Ge3Si7 (Imm2)

The starting structure is that of Si (Fd-3m), with 3/10 of the Si replaced by Ge in one ordered arrangement.

How was it computed?
Structure relaxed by PBEsol in a DFT program. Relaxed separately: the machine-learned potential PET-OMat-S and r2SCAN.

Computing times, on virtual CPUs of a shared Intel Xeon (Granite Rapids) server
Method | k-points | One run
PBEsol | 7×7×7 | 2 min on 2 CPUs
r2SCAN | 7×7×7 | 94 s on 1 CPU
PET-OMat-S | n/a | under 1 s on 1 CPU
One run is the wall time to compute the 10-atom cell from scratch, at fixed geometry with those k-points, plus any analysis of its bands, orbitals and charges, which differs between methods.

What does the calculation predict?
Formation energy (eV/atom): PBEsol gives 0.011, PET-OMat-S gives 0.015, r2SCAN gives 0.010
Bulk modulus (GPa): PBEsol gives 86, PET-OMat-S gives 77, r2SCAN gives 90
Shear modulus (GPa): PBEsol gives 58, PET-OMat-S gives 55, r2SCAN gives 65

What is known of its stability?
At 0 K, PBEsol finds no imaginary vibration at the zone centre.

Where are the atoms?
data_Ge3Si7
_symmetry_space_group_name_H-M 'Imm2'
_symmetry_Int_Tables_number 44
_cell_length_a 3.889
_cell_length_b 3.891
_cell_length_c 27.455
_cell_angle_alpha 90
_cell_angle_beta 90
_cell_angle_gamma 90
loop_
_atom_site_label
_atom_site_fract_x
_atom_site_fract_y
_atom_site_fract_z
Si1 0.5 0 0.2486
Si2 0 0 0.2974
Si3 0 0.5 0.1506
Si4 0 0 0.6996
Si5 0 0 0.1019
Si6 0.5 0 0.4516
Si7 0 0 0.5002
Ge1 0 0.5 0.348
Ge2 0 0 0.901
Ge3 0.5 0 0.0511